Relaxed structures: Nb2MoReSe8

One point defect at a time was put into Nb2MoReSe8: Re-on-Se antisite (site 2 of 4); Re-on-Nb antisite (site 2 of 2). The perfect cell has 24 atoms. Its lattice was held, and the atoms relaxed.

Nb2MoReSe8 (Pmm2), relaxed in r2SCAN+rVV10:
{"group": "Pmm2", "cell": {"a": 3.421, "b": 12.549, "c": 5.865}, "sites": [["Mo", "1a", 0, 0, 0.9929], ["Nb", "1b", 0, 0.5, 0.0114], ["Nb", "1d", 0.5, 0.5, 0.493], ["Re", "1c", 0.5, 0, 0.5013], ["Se", "2g", 0, 0.1255, 0.3355], ["Se", "2g", 0, 0.3688, 0.6697], ["Se", "2h", 0.5, 0.1294, 0.8287], ["Se", "2h", 0.5, 0.3639, 0.1668]]}

A neutral Re-on-Se antisite (site 2 of 4) in Nb2MoReSe8 (Pmm2), 24-atom cell, relaxed in r2SCAN+rVV10:
24
Lattice="-3.4213 0 -5.8652 3.4213 0 -5.8652 0 -12.5493 0" pbc="T T T"
Se -0.017 -11.009 -9.754
Se 0.027 -1.585 -9.777
Nb -1.711 -6.269 -8.788
Re -1.711 -0.058 -8.774
Re 1.711 -0.002 -8.774
Se -0.021 -7.912 -7.823
Se -0.022 -4.558 -7.825
Se -1.711 -10.948 -6.883
Se 1.711 -10.921 -6.868
Se 1.711 -1.625 -6.867
Se -1.711 -1.647 -6.834
Mo 0.003 -0.005 -5.922
Nb -3.345 -6.239 -5.808
Nb -0.076 -6.239 -5.808
Se -1.711 -8.074 -4.878
Se 1.711 -7.918 -4.861
Re -1.711 -4.618 -4.878
Se 1.711 -4.555 -4.859
Se 0.017 -11.009 -3.889
Se -0.027 -1.585 -3.912
Nb -1.711 -6.24 -3.006
Se 0.021 -7.912 -1.958
Se 0.022 -4.558 -1.96
Mo -0.003 -0.005 -0.057

A neutral Re-on-Se antisite (site 2 of 4) in Nb2MoReSe8 (Pmm2), 24-atom cell, relaxed in rVV10:
24
Lattice="-3.4678 0 -5.9541 3.4678 0 -5.9541 0 -12.5808 0" pbc="T T T"
Se -0.017 -11.001 -9.905
Se 0.027 -1.613 -9.929
Re 1.734 -12.576 -8.903
Nb -1.734 -6.295 -8.924
Re -1.734 -0.049 -8.9
Se -0.019 -7.961 -7.942
Se -0.023 -4.554 -7.944
Se -1.734 -10.939 -6.982
Se 1.734 -10.914 -6.969
Se 1.734 -1.652 -6.967
Se -1.734 -1.677 -6.932
Mo 0.003 0.001 -6.013
Nb -3.396 -6.261 -5.9
Nb -0.072 -6.261 -5.9
Se -1.734 -8.118 -4.952
Re -1.734 -4.615 -4.956
Se 1.734 -7.97 -4.936
Se 1.734 -4.549 -4.932
Se 0.017 -11.001 -3.951
Se -0.027 -1.613 -3.975
Nb -1.734 -6.259 -3.049
Se 0.019 -7.961 -1.988
Se 0.023 -4.554 -1.99
Mo -0.003 0.001 -0.059

A neutral Re-on-Nb antisite (site 2 of 2) in Nb2MoReSe8 (Pmm2), 24-atom cell, relaxed in r2SCAN+rVV10:
{"group": "Amm2", "cell": {"a": 12.549, "b": 6.843, "c": 11.73}, "sites": [["Mo", "4d", 0, 0.2496, 0.7538], ["Nb", "2b", 0.5, 0, 0.5027], ["Nb", "4e", 0.5, 0.2441, 0.7467], ["Re", "2a", 0, 0, 0.4995], ["Re", "2a", 0, 0, 0.9991], ["Re", "2b", 0.5, 0, 0.9991], ["Se", "4c", 0.1291, 0, 0.3357], ["Se", "4c", 0.1292, 0, 0.8357], ["Se", "4c", 0.3635, 0, 0.6657], ["Se", "4c", 0.3697, 0, 0.163], ["Se", "8f", 0.125, 0.2498, 0.0823], ["Se", "8f", 0.3701, 0.2453, 0.9173]]}

A neutral Re-on-Nb antisite (site 2 of 2) in Nb2MoReSe8 (Pmm2), 24-atom cell, relaxed in rVV10:
{"group": "Amm2", "cell": {"a": 12.581, "b": 6.936, "c": 11.908}, "sites": [["Mo", "4d", 0, 0.2493, 0.7535], ["Nb", "2b", 0.5, 0, 0.5022], ["Nb", "4e", 0.5, 0.2449, 0.7472], ["Re", "2a", 0, 0, 0.4995], ["Re", "2a", 0, 0, 0.9987], ["Re", "2b", 0.5, 0, 0.9993], ["Se", "4c", 0.1313, 0, 0.3354], ["Se", "4c", 0.1316, 0, 0.8352], ["Se", "4c", 0.3621, 0, 0.6657], ["Se", "4c", 0.3675, 0, 0.1635], ["Se", "8f", 0.1276, 0.2498, 0.0825], ["Se", "8f", 0.368, 0.2457, 0.9173]]}
